Relaxed structures: HfVPtSe6

Biaxial strain was applied to HfVPtSe6 in the (11-20) plane. Positive strain is tensile. The atoms and the rest of the lattice relaxed, so that the only stress is the imposed one.

HfVPtSe6 (P3m1), -2% biaxial strain in the (11-20) plane, spin-polarized, relaxed in PBE+D3(BJ) (GPAW):
{"group": "Cm", "cell": {"a": 6.185, "b": 3.688, "c": 16.395, "beta": 90.0}, "sites": [["Hf", "2a", 0.0025, 0, 0.6644], ["Pt", "2a", 0.0006, 0, 0.3248], ["Se", "2a", 0.1607, 0.5, 0.9247], ["Se", "2a", 0.1634, 0.5, 0.2426], ["Se", "2a", 0.1667, 0.5, 0.5653], ["Se", "2a", 0.3323, 0, 0.0976], ["Se", "2a", 0.338, 0, 0.4074], ["Se", "2a", 0.339, 0, 0.7632], ["V", "2a", 0.4969, 0.5, 0.01]]}

HfVPtSe6 (P3m1), -1% biaxial strain in the (11-20) plane, spin-polarized, relaxed in PBE+D3(BJ) (GPAW):
{"group": "Cm", "cell": {"a": 6.248, "b": 3.666, "c": 16.562, "beta": 90.0}, "sites": [["Hf", "2a", 0.0012, 0, 0.6646], ["Pt", "2a", 0.0004, 0, 0.3243], ["Se", "2a", 0.1636, 0.5, 0.9256], ["Se", "2a", 0.1651, 0.5, 0.243], ["Se", "2a", 0.1666, 0.5, 0.5665], ["Se", "2a", 0.3329, 0, 0.0971], ["Se", "2a", 0.3357, 0, 0.4062], ["Se", "2a", 0.3361, 0, 0.7624], ["V", "2a", 0.4984, 0.5, 0.0103]]}

HfVPtSe6 (P3m1), +1% biaxial strain in the (11-20) plane, spin-polarized, relaxed in PBE+D3(BJ) (GPAW):
{"group": "Cm", "cell": {"a": 6.375, "b": 3.625, "c": 16.896, "beta": 90.0}, "sites": [["Hf", "2a", 0.001, 0, 0.3349], ["Pt", "2a", 0.0006, 0, 0.6768], ["Se", "2a", 0.1659, 0.5, 0.9039], ["Se", "2a", 0.169, 0.5, 0.2391], ["Se", "2a", 0.1691, 0.5, 0.5966], ["Se", "2a", 0.3305, 0, 0.0723], ["Se", "2a", 0.3322, 0, 0.7563], ["Se", "2a", 0.3331, 0, 0.431], ["V", "2a", 0.4985, 0.5, 0.9891]]}

HfVPtSe6 (P3m1), +2% biaxial strain in the (11-20) plane, spin-polarized, relaxed in PBE+D3(BJ) (GPAW):
{"group": "Cm", "cell": {"a": 6.438, "b": 3.609, "c": 17.064, "beta": 90.0}, "sites": [["Hf", "2a", 0.0018, 0, 0.3346], ["Pt", "2a", 0.0015, 0, 0.6777], ["Se", "2a", 0.1649, 0.5, 0.9043], ["Se", "2a", 0.171, 0.5, 0.2399], ["Se", "2a", 0.1717, 0.5, 0.5984], ["Se", "2a", 0.3278, 0, 0.0708], ["Se", "2a", 0.3315, 0, 0.7562], ["Se", "2a", 0.3329, 0, 0.4296], ["V", "2a", 0.4969, 0.5, 0.9886]]}

HfVPtSe6 (P3m1), +2% biaxial strain in the (11-20) plane, other dimensions held, spin-polarized, relaxed in PBE+D3(BJ) (GPAW):
{"group": "Cm", "cell": {"a": 6.438, "b": 3.644, "c": 17.064, "beta": 90.0}, "sites": [["Hf", "2a", 0.0012, 0, 0.3347], ["Pt", "2a", 0.0011, 0, 0.6781], ["Se", "2a", 0.1654, 0.5, 0.9042], ["Se", "2a", 0.1696, 0.5, 0.2403], ["Se", "2a", 0.1701, 0.5, 0.5993], ["Se", "2a", 0.3293, 0, 0.0699], ["Se", "2a", 0.3323, 0, 0.756], ["Se", "2a", 0.3331, 0, 0.4292], ["V", "2a", 0.4978, 0.5, 0.9882]]}
